CaCuAgIn (F-43m)

This crystal was derived from CaAuAgIn (F-43m) by replacing Au by Cu.

Structure relaxed by r2SCAN in our DFT code. Relaxed separately: the hybrid HSE06 (our DFT code), PBEsol (our DFT code) and the machine-learned potential PET-OMAD-S.

Computing times, on virtual CPUs of a shared Intel Xeon server
Method | k-points | One run
r2SCAN (our DFT code) | 9×9×9 | 47 s on 1 CPU
r2SCAN (GPAW) | 9×9×9 | not given
PBEsol (our DFT code) | 9×9×9 | 33 s on 1 CPU
MS1 (VASP) | 9×9×9 | not given
r2SCAN+SOC (our DFT code) | 9×9×9 | 74 s on 1 CPU
HSE06 (our DFT code) | 7×7×7 | 99 s on 2 CPUs
PET-OMAD-S | n/a | under 1 s on 1 CPU
One run is the wall time to compute the 4-atom cell from scratch, at fixed geometry with those k-points, plus any analysis of its bands, orbitals and charges, which differs between methods.

A machine-learned potential finds that this structure, once disturbed, distorts and gains at least 23 meV per atom. The Fermi velocity is from interpolated bands, which at times puts it 10 to 20% too low. HSE06 tends to make a metal's bands too wide and its moments too large, so a GGA is often nearer to measurement. The density of states is a broadened average over interpolated bands, and can be 20% or more from the value at the Fermi level itself.

The crystal is cubic, F-43m (No. 216), with a = 6.836 Å. Its sites are Ca 4a (0, 0, 0); Ag 4c (1/4, 1/4, 1/4); In 4b (0, 0, 1/2); Cu 4d (1/4, 1/4, 3/4).

Formation energy (eV/atom): r2SCAN gives −0.209, HSE06 gives −0.220, PBEsol gives −0.202, PET-OMAD-S gives −0.203
Volume per atom (Å³): r2SCAN gives 19.97, HSE06 gives 20.62, PBEsol gives 19.38, PET-OMAD-S gives 19.34
Bulk modulus (GPa): HSE06 gives 57, PBEsol gives 68, PET-OMAD-S gives 65
Density of states at E_F (states/eV per atom): r2SCAN gives 0.43, HSE06 gives 0.38, PBEsol gives 0.45
Shear modulus (GPa): HSE06 gives 14, PBEsol gives 19, PET-OMAD-S gives 19
Debye temperature from elasticity (K): HSE06 gives 182, PBEsol gives 206, PET-OMAD-S gives 204
Highest phonon at Γ (cm⁻¹): HSE06 gives 206, PBEsol gives 216, PET-OMAD-S gives 215
Mean Fermi velocity (10⁵ m/s): r2SCAN gives 8.1, HSE06 gives 9.1, PBEsol gives 7.8

It has no band gap in r2SCAN. It has none in HSE06 either.

At 0 K, PBEsol finds no imaginary vibration at the zone centre.